Relaxed structures: TiRuIrIn

In TiRuIrIn, every Ru atom was replaced by Rh or Os. Each began in the structure of TiRuIrIn, and the atoms and the lattice relaxed within its symmetry.

TiRuIrIn (F-43m), relaxed in PBEsol (VASP):
{"group": "F-43m", "cell": {"a": 6.248}, "sites": [["In", "4b", 0, 0, 0.5], ["Ir", "4d", 0.25, 0.25, 0.75], ["Ru", "4c", 0.25, 0.25, 0.25], ["Ti", "4a", 0, 0, 0]]}

TiRuIrIn (F-43m), relaxed in LDA (ABINIT):
{"group": "F-43m", "cell": {"a": 6.199}, "sites": [["In", "4b", 0, 0, 0.5], ["Ir", "4d", 0.25, 0.25, 0.75], ["Ru", "4c", 0.25, 0.25, 0.25], ["Ti", "4a", 0, 0, 0]]}

TiRuIrIn (F-43m), relaxed in r2SCAN+rVV10 (VASP):
{"group": "F-43m", "cell": {"a": 6.273}, "sites": [["In", "4b", 0, 0, 0.5], ["Ir", "4d", 0.25, 0.25, 0.75], ["Ru", "4c", 0.25, 0.25, 0.25], ["Ti", "4a", 0, 0, 0]]}

TiRuIrIn (F-43m), relaxed in mBEEF (VASP):
{"group": "F-43m", "cell": {"a": 6.243}, "sites": [["In", "4b", 0, 0, 0.5], ["Ir", "4d", 0.25, 0.25, 0.75], ["Ru", "4c", 0.25, 0.25, 0.25], ["Ti", "4a", 0, 0, 0]]}

TiRhIrIn (F-43m), unstable to distortion according to a learned potential, relaxed in PBEsol (VASP):
{"group": "F-43m", "cell": {"a": 6.276}, "sites": [["In", "4b", 0, 0, 0.5], ["Ir", "4d", 0.25, 0.25, 0.75], ["Rh", "4c", 0.25, 0.25, 0.25], ["Ti", "4a", 0, 0, 0]]}

TiRhIrIn (F-43m), unstable to distortion according to a learned potential, relaxed in LDA (ABINIT):
{"group": "F-43m", "cell": {"a": 6.225}, "sites": [["In", "4b", 0, 0, 0.5], ["Ir", "4d", 0.25, 0.25, 0.75], ["Rh", "4c", 0.25, 0.25, 0.25], ["Ti", "4a", 0, 0, 0]]}

TiRhIrIn (F-43m), unstable to distortion according to a learned potential, relaxed in r2SCAN+rVV10 (VASP):
{"group": "F-43m", "cell": {"a": 6.3}, "sites": [["In", "4b", 0, 0, 0.5], ["Ir", "4d", 0.25, 0.25, 0.75], ["Rh", "4c", 0.25, 0.25, 0.25], ["Ti", "4a", 0, 0, 0]]}

TiOsIrIn (F-43m), relaxed in PBEsol (VASP):
{"group": "F-43m", "cell": {"a": 6.268}, "sites": [["In", "4b", 0, 0, 0.5], ["Ir", "4d", 0.25, 0.25, 0.75], ["Os", "4c", 0.25, 0.25, 0.25], ["Ti", "4a", 0, 0, 0]]}

TiOsIrIn (F-43m), relaxed in LDA (ABINIT):
{"group": "F-43m", "cell": {"a": 6.221}, "sites": [["In", "4b", 0, 0, 0.5], ["Ir", "4d", 0.25, 0.25, 0.75], ["Os", "4c", 0.25, 0.25, 0.25], ["Ti", "4a", 0, 0, 0]]}

TiOsIrIn (F-43m), relaxed in r2SCAN+rVV10 (VASP):
{"group": "F-43m", "cell": {"a": 6.292}, "sites": [["In", "4b", 0, 0, 0.5], ["Ir", "4d", 0.25, 0.25, 0.75], ["Os", "4c", 0.25, 0.25, 0.25], ["Ti", "4a", 0, 0, 0]]}

TiOsIrIn (F-43m), relaxed in mBEEF (VASP):
{"group": "F-43m", "cell": {"a": 6.249}, "sites": [["In", "4b", 0, 0, 0.5], ["Ir", "4d", 0.25, 0.25, 0.75], ["Os", "4c", 0.25, 0.25, 0.25], ["Ti", "4a", 0, 0, 0]]}
